Trigonal Ca3MoO6 from first principles

The starting structure is a calculated one from the Alexandria database (agm005960560).

How was it computed?
VASP relaxed the cell in HSE06, with PBE PAW potentials (O, Ca_sv, Mo_sv), a 520 eV cutoff, Gaussian smearing of 0.02 eV, 25% exact exchange screened at 0.2 1/Å, and energies, forces and stresses corrected to twice the k-points along each axis by r2SCAN's change. A copy was also relaxed with r2SCAN (VASP) and the machine-learned potential PET-MAD-S 1.6.

Computing times, on virtual CPUs of a shared Intel Xeon server
Method | k-points | One run
HSE06 (VASP) | 3×3×3 | 22 min on 16 CPUs
r2SCAN (VASP) | 4×4×4 | 4.4 min on 2 CPUs
mBJ (VASP) | 4×4×4 | 33 min on 2 CPUs
mTASK (VASP) | 4×4×4 | 20 min on 2 CPUs
DD-RSH-CAM (VASP) | 2×2×2 | 7 min on 8 CPUs
HSE06+BSE (VASP) | 4×4×4 | 24 min on 16 CPUs
PET-MAD-S 1.6 | n/a | under 1 s on 1 CPU
One run is the wall time to compute the 20-atom cell from scratch, at fixed geometry with those k-points, plus any analysis of its bands, orbitals and charges, which differs between methods. One run of DD-RSH-CAM (VASP) leaves out the run for its permittivity. Semilocal runs correct the energies, forces and stresses of HSE06 (VASP) for a coarse k-mesh, and a single run's time leaves them out. The time of a method with +BSE in its name includes its semilocal bands and screening, but not the run whose gap it borrows.

The HSE06 k-mesh is coarse, which can put its gap about 0.05 eV off.

What does the calculation predict?
Property | Method and value
Band gap (eV) | HSE06 gives 4.10, r2SCAN gives 2.97
Formation energy (eV/atom) | HSE06 gives −2.776, r2SCAN gives −2.977
Volume per atom (Å³) | HSE06 gives 13.85, r2SCAN gives 13.90, PET-MAD-S 1.6 gives 13.78
Bulk modulus (GPa) | PET-MAD-S 1.6 gives 114
Harmonic-mean electron mass (m_e) | r2SCAN gives 1.829

In HSE06 the gap is direct. mTASK in the program VASP disagrees on the harmonic-mean electron mass, giving 2.592 m_e. The hybrid DD-RSH-CAM in the program VASP disagrees on the band gap, giving 5.33 eV. Excitons were added by the Bethe-Salpeter equation (HSE06+BSE, in VASP), on PBEsol bands moved rigidly to the gap of HSE06. In tests, such excitons' binding energies lay up to 35% above those of published calculations. The ions are held still. In a polar crystal their screening weakens the real binding, at times severalfold if it is well under 1 eV. The equation's k-mesh and limited bands can put its refractive index 5% off, or 10% near the absorption edge. HSE06's gap is often 1 to 3 eV too narrow in a wide-gap crystal, and about 1 eV in a thin film, which puts the excitons too low by as much, and an index up to 15% too high. In HSE06+BSE, the lowest direct exciton's binding energy is 1.42 eV, the lowest bright exciton's energy is 3.26 eV and the mean refractive index at 589 nm is 2.17. The binding energy counts from the smallest direct gap, and that exciton is dark or weak.

What is known of its stability?
At 0 K, PET-MAD-S 1.6 finds no imaginary vibration at the zone centre.

Where are the atoms?
{"space_group": "R-3 (No. 148, hexagonal axes)", "abc_angstrom": [9.352, 9.352, 10.97], "angles": [90, 90, 120], "sites": [["O", "18f", 0.1765, 0.1502, 0.1029], ["O", "18f", 0.0278, 0.184, 0.4043], ["Ca", "18f", 0.0418, 0.2695, 0.2053], ["Mo", "3a", 0, 0, 0], ["Mo", "3b", 0, 0, 0.5]]}